Relaxed structures: RhCuAl4

Films of RhCuAl4 with (100) faces were cut to different thicknesses. Each has the bulk's composition, and bare surfaces. The in-plane lattice was held at the bulk's, and all atoms relaxed.

The (100) surface of RhCuAl4 (I422), 6.0 Å film, relaxed in PBEsol (GPAW):
12
Lattice="5.9984 0 0 0 4.9907 0 0 0 17.9567" pbc="T T F"
Al 4.988 0.936 6.576
Al 1.01 4.055 6.576
Cu 2.999 2.495 7.325
Rh 2.999 0 7.634
Al 1.009 1.266 8.43
Al 4.989 3.725 8.43
Al 4.008 1.229 9.527
Al 1.99 3.761 9.527
Rh 0 2.495 10.323
Cu 0 0 10.632
Al 1.989 1.559 11.38
Al 4.009 3.431 11.38

The (100) surface of RhCuAl4 (I422), 9.0 Å film, relaxed in PBEsol (GPAW):
18
Lattice="5.9984 0 0 0 4.9907 0 0 0 20.95" pbc="T T F"
Al 5.001 1.014 6.655
Al 0.997 3.977 6.655
Cu 2.999 2.495 7.378
Rh 2.999 0 7.61
Al 1.05 1.285 8.489
Al 4.948 3.706 8.489
Al 3.975 1.251 9.533
Al 2.023 3.74 9.533
Cu 0 0 10.475
Rh 0 2.495 10.475
Al 2.023 1.251 11.417
Al 3.975 3.74 11.417
Al 4.948 1.285 12.461
Al 1.05 3.706 12.461
Rh 2.999 0 13.34
Cu 2.999 2.495 13.572
Al 0.997 1.014 14.295
Al 5.001 3.977 14.295
